Relaxed structures: Cd3Hg2S3Se2

Films of Cd3Hg2S3Se2 with (11-20) faces were cut to different thicknesses. Each has the bulk's composition, and bare surfaces. Indices refer to the conventional cell of the ordered crystal (R3m). The in-plane lattice was held at the bulk's, and all atoms relaxed.

The (11-20) surface of Cd3Hg2S3Se2 (R3m), 4.3 Å film, relaxed in r2SCAN:
20
Lattice="17.4956 -0.0002 0 -1.0284 7.2749 0 0 0 15.1424" pbc="T T F"
Se 7.341 4.589 6.221
Se 0.149 6.019 6.182
S 11.484 0.255 6.44
S 4.291 1.583 6.372
S 14.544 3.132 6.411
Cd 13.731 0.945 7.246
Cd 6.51 2.34 7.218
Hg 16.822 3.768 7.244
Cd 9.629 5.319 7.21
Hg 2.467 6.605 7.217
Hg 17.336 0.131 7.899
Cd 10.143 1.682 7.932
Hg 2.981 2.968 7.926
Cd 13.217 4.582 7.896
Cd 5.996 5.978 7.924
S 10.97 3.893 8.702
S 14.029 6.769 8.731
S 3.777 5.22 8.77
Se 7.855 0.952 8.921
Se 0.664 2.382 8.961

The (11-20) surface of Cd3Hg2S3Se2 (R3m), 4.3 Å film, relaxed in PBE:
20
Lattice="17.6722 -0.0002 0 -1.0388 7.3484 0 0 0 15.1424" pbc="T T F"
Se 7.418 4.638 6.208
Se 0.15 6.077 6.179
S 11.592 0.261 6.434
S 4.337 1.62 6.373
S 14.678 3.151 6.411
Cd 13.864 0.939 7.237
Cd 6.589 2.359 7.208
Hg 16.983 3.797 7.227
Cd 9.733 5.37 7.196
Hg 2.499 6.692 7.196
Hg 17.503 0.123 7.915
Cd 10.252 1.696 7.947
Hg 3.019 3.018 7.947
Cd 13.345 4.613 7.905
Cd 6.07 6.033 7.934
S 11.073 3.935 8.709
S 14.159 6.826 8.731
S 3.818 5.295 8.77
Se 7.937 0.963 8.934
Se 0.67 2.403 8.963

The (11-20) surface of Cd3Hg2S3Se2 (R3m), 6.4 Å film, relaxed in r2SCAN:
30
Lattice="17.4956 -0.0002 0 -1.0284 7.2749 0 0 0 17.2847" pbc="T T F"
Se 7.21 4.767 6.297
Se -0.004 6.192 6.252
S 4.167 1.78 6.399
S 11.41 0.321 6.476
S 14.344 3.201 6.465
Cd 6.525 2.357 6.878
Hg 16.694 3.814 6.912
Cd 9.651 5.283 6.947
Hg 2.435 6.726 6.947
Cd 13.768 0.853 6.979
Se 7.866 0.976 8.642
Cd 10.52 1.341 8.642
Se 0.654 2.441 8.642
Hg 3.366 2.717 8.642
S 10.909 3.894 8.642
Cd 13.462 4.23 8.642
S 3.721 5.328 8.642
Cd 6.277 5.635 8.642
S 14.024 6.745 8.642
Hg -0.823 7.048 8.642
Cd 13.768 0.853 10.306
Cd 9.651 5.283 10.338
Hg 2.435 6.726 10.338
Cd 6.525 2.357 10.407
Hg 16.694 3.814 10.372
S 11.41 0.321 10.808
S 14.344 3.201 10.82
S 4.167 1.78 10.886
Se 7.21 4.767 10.988
Se -0.004 6.192 11.033

The (11-20) surface of Cd3Hg2S3Se2 (R3m), 6.4 Å film, relaxed in PBE:
30
Lattice="17.6722 -0.0002 0 -1.0388 7.3484 0 0 0 17.2847" pbc="T T F"
Se 0.003 6.25 6.236
Se 7.292 4.813 6.275
S 4.22 1.803 6.388
S 14.486 3.222 6.447
S 11.522 0.32 6.458
Cd 6.598 2.381 6.859
Hg 16.859 3.849 6.871
Cd 9.757 5.332 6.93
Hg 2.471 6.8 6.914
Cd 13.897 0.857 6.962
Se 7.946 0.985 8.642
Cd 10.623 1.35 8.642
Se 0.649 2.472 8.642
Hg 3.38 2.772 8.642
S 11.02 3.929 8.642
Cd 13.595 4.265 8.642
S 3.763 5.393 8.642
Cd 6.344 5.69 8.642
S 14.149 6.809 8.642
Hg -0.857 7.142 8.642
Cd 13.897 0.857 10.323
Cd 6.598 2.381 10.426
Hg 16.859 3.849 10.413
Cd 9.757 5.332 10.355
Hg 2.471 6.8 10.371
S 11.522 0.32 10.827
S 14.486 3.222 10.837
S 4.22 1.803 10.897
Se 7.292 4.813 11.01
Se 0.003 6.25 11.048

The (11-20) surface of Cd3Hg2S3Se2 (R3m), 8.6 Å film, relaxed in r2SCAN:
40
Lattice="17.4956 -0.0002 0 -1.0284 7.2749 0 0 0 19.4271" pbc="T T F"
Se 7.262 4.688 6.225
Se 0.093 6.108 6.171
S 4.211 1.638 6.347
S 11.38 0.317 6.486
S 14.377 3.234 6.476
Cd 6.495 2.361 7.039
Cd 13.673 0.952 7.141
Hg 16.701 3.836 7.118
Cd 9.614 5.307 7.121
Hg 2.438 6.658 7.202
Hg 3.144 2.941 8.147
Hg 17.478 0.052 8.152
Cd 6.181 5.683 8.396
Cd 10.421 1.426 8.523
Cd 13.451 4.342 8.535
S 13.966 6.844 8.747
Se 7.813 0.973 8.782
S 10.923 3.937 8.758
S 3.703 5.311 8.842
Se 0.609 2.501 8.851
S 4.218 1.673 10.585
Se 7.299 4.611 10.645
Se 0.095 6.139 10.576
S 11.437 0.3 10.669
S 14.48 3.207 10.68
Cd 13.966 0.704 10.892
Cd 9.906 5.063 10.904
Cd 6.695 2.045 11.031
Hg 16.963 3.69 11.275
Hg 2.63 6.579 11.28
Hg 2.952 3.021 12.225
Hg 17.215 0.198 12.31
Cd 10.128 1.67 12.307
Cd 13.159 4.589 12.286
Cd 5.981 5.999 12.389
S 10.866 3.954 12.941
S 13.863 6.872 12.951
S 3.697 5.276 13.08
Se 7.776 1.05 13.202
Se 0.607 2.47 13.256

The (11-20) surface of Cd3Hg2S3Se2 (R3m), 8.6 Å film, relaxed in PBE:
40
Lattice="17.6722 -0.0002 0 -1.0388 7.3484 0 0 0 19.4271" pbc="T T F"
Se 0.08 6.192 6.139
Se 7.348 4.737 6.188
S 4.267 1.677 6.314
S 14.504 3.254 6.447
S 11.496 0.317 6.463
Cd 6.582 2.382 6.994
Hg 16.859 3.877 7.027
Cd 13.814 0.943 7.106
Cd 9.728 5.351 7.08
Hg 2.474 6.735 7.122
Hg 3.177 2.985 8.132
Hg 17.656 0.037 8.186
Cd 6.247 5.741 8.377
Cd 10.523 1.431 8.516
Cd 13.577 4.371 8.525
S 11.027 3.97 8.741
S 14.096 6.9 8.731
Se 7.888 0.985 8.77
Se 0.606 2.542 8.798
S 3.741 5.382 8.791
S 4.26 1.708 10.636
Se 0.087 6.216 10.63
S 11.546 0.295 10.686
S 14.616 3.226 10.696
Se 7.369 4.659 10.657
Cd 14.096 0.696 10.902
Cd 10.004 5.105 10.911
Cd 6.766 2.067 11.05
Hg 17.137 3.712 11.241
Hg 2.658 6.659 11.295
Cd 10.247 1.677 12.347
Hg 2.993 3.06 12.306
Cd 13.295 4.617 12.321
Hg 17.378 0.203 12.4
Cd 6.062 6.056 12.433
S 10.976 3.991 12.964
S 13.984 6.928 12.98
S 3.748 5.351 13.113
Se 7.867 1.063 13.239
Se 0.599 2.518 13.288
